Relaxed structures: HgZn2Te3

In HgZn2Te3, every Te atom was replaced by S or Se. Each began in the structure of HgZn2Te3, and the atoms and the lattice relaxed within its symmetry.

HgZn2Te3 (C2), relaxed in PBEsol (our DFT code):
{"group": "C2", "cell": {"a": 7.689, "b": 4.241, "c": 9.877, "beta": 92.71}, "sites": [["Hg", "2b", 0, 0.6498, 0.5], ["Te", "2a", 0, 0.4803, 0], ["Te", "4c", 0.2302, 0.2199, 0.3157], ["Zn", "4c", 0.2279, 0.215, 0.8413]]}

HgZn2Te3 (C2), relaxed in LDA (VASP):
{"group": "C2", "cell": {"a": 7.609, "b": 4.202, "c": 9.768, "beta": 92.07}, "sites": [["Hg", "2b", 0, 0.6426, 0.5], ["Te", "2a", 0, 0.4823, 0], ["Te", "4c", 0.228, 0.2212, 0.3167], ["Zn", "4c", 0.2309, 0.2163, 0.8413]]}

HgZn2S3 (C2), relaxed in PBEsol (our DFT code):
{"group": "C2", "cell": {"a": 6.811, "b": 3.749, "c": 9.028, "beta": 94.25}, "sites": [["Hg", "2b", 0, 0.6765, 0.5], ["S", "2a", 0, 0.4705, 0], ["S", "4c", 0.2425, 0.2145, 0.3079], ["Zn", "4c", 0.2253, 0.212, 0.8447]]}

HgZn2Se3 (C2), relaxed in PBEsol (our DFT code):
{"group": "C2", "cell": {"a": 7.157, "b": 3.936, "c": 9.353, "beta": 93.64}, "sites": [["Hg", "2b", 0, 0.67, 0.5], ["Se", "2a", 0, 0.475, 0], ["Se", "4c", 0.235, 0.2157, 0.3114], ["Zn", "4c", 0.2249, 0.2118, 0.8431]]}

HgZn2Se3 (C2), relaxed in LDA (VASP):
{"group": "C2", "cell": {"a": 7.083, "b": 3.898, "c": 9.241, "beta": 92.9}, "sites": [["Hg", "2b", 0, 0.6651, 0.5], ["Se", "2a", 0, 0.4768, 0], ["Se", "4c", 0.2315, 0.2166, 0.3124], ["Zn", "4c", 0.2277, 0.2125, 0.843]]}
